Relaxed structures: InGaN2

A uniaxial stress strained InGaN2 along [010]. Positive strain is tensile. Indices refer to the conventional cell of the ordered crystal (Cm). The atoms and the rest of the lattice relaxed, so that the only stress is the imposed one.

InGaN2 (Cm), +0.5% uniaxial strain along [010], relaxed in PBE (VASP):
{"group": "Cm", "cell": {"a": 12.572, "b": 3.403, "c": 8.038, "beta": 104.99}, "sites": [["Ga", "2a", 0.0501, 0, 0.6118], ["Ga", "2a", 0.391, 0, 0.2754], ["Ga", "2a", 0.4465, 0, 0.887], ["In", "2a", 0.1044, 0, 0.225], ["In", "2a", 0.2247, 0.5, 0.944], ["In", "2a", 0.2805, 0.5, 0.5547], ["N", "2a", 0.0011, 0.5, 0.1387], ["N", "2a", 0.0611, 0.5, 0.7537], ["N", "2a", 0.1723, 0, 0.5002], ["N", "2a", 0.2443, 0, 0.1144], ["N", "2a", 0.3624, 0.5, 0.826], ["N", "2a", 0.4116, 0.5, 0.419]]}

InGaN2 (Cm), +1% uniaxial strain along [010], relaxed in PBE (VASP):
{"group": "Cm", "cell": {"a": 12.558, "b": 3.42, "c": 8.028, "beta": 105.03}, "sites": [["Ga", "2a", 0.0501, 0, 0.6118], ["Ga", "2a", 0.3909, 0, 0.2755], ["Ga", "2a", 0.4465, 0, 0.8869], ["In", "2a", 0.1041, 0, 0.2249], ["In", "2a", 0.2247, 0.5, 0.9443], ["In", "2a", 0.2803, 0.5, 0.5547], ["N", "2a", 0.0014, 0.5, 0.1391], ["N", "2a", 0.061, 0.5, 0.7533], ["N", "2a", 0.1726, 0, 0.5006], ["N", "2a", 0.2441, 0, 0.1139], ["N", "2a", 0.3628, 0.5, 0.8264], ["N", "2a", 0.4115, 0.5, 0.4186]]}

InGaN2 (Cm), +1.5% uniaxial strain along [010], relaxed in PBE (VASP):
{"group": "Cm", "cell": {"a": 12.543, "b": 3.437, "c": 8.018, "beta": 105.07}, "sites": [["Ga", "2a", 0.0501, 0, 0.6119], ["Ga", "2a", 0.3909, 0, 0.2756], ["Ga", "2a", 0.4464, 0, 0.8868], ["In", "2a", 0.1039, 0, 0.2248], ["In", "2a", 0.2248, 0.5, 0.9446], ["In", "2a", 0.2801, 0.5, 0.5547], ["N", "2a", 0.0017, 0.5, 0.1395], ["N", "2a", 0.0609, 0.5, 0.7528], ["N", "2a", 0.1729, 0, 0.501], ["N", "2a", 0.244, 0, 0.1134], ["N", "2a", 0.3631, 0.5, 0.8268], ["N", "2a", 0.4113, 0.5, 0.4182]]}

InGaN2 (Cm), +1.5% uniaxial strain along [010], other dimensions held, relaxed in PBE (VASP):
{"group": "Cm", "cell": {"a": 12.584, "b": 3.437, "c": 8.048, "beta": 104.95}, "sites": [["Ga", "2a", 0.0501, 0, 0.6117], ["Ga", "2a", 0.3909, 0, 0.2754], ["Ga", "2a", 0.4465, 0, 0.8869], ["In", "2a", 0.104, 0, 0.2249], ["In", "2a", 0.2247, 0.5, 0.9446], ["In", "2a", 0.2802, 0.5, 0.555], ["N", "2a", 0.0016, 0.5, 0.1392], ["N", "2a", 0.061, 0.5, 0.7532], ["N", "2a", 0.1727, 0, 0.5005], ["N", "2a", 0.2441, 0, 0.1137], ["N", "2a", 0.3628, 0.5, 0.8265], ["N", "2a", 0.4114, 0.5, 0.4185]]}
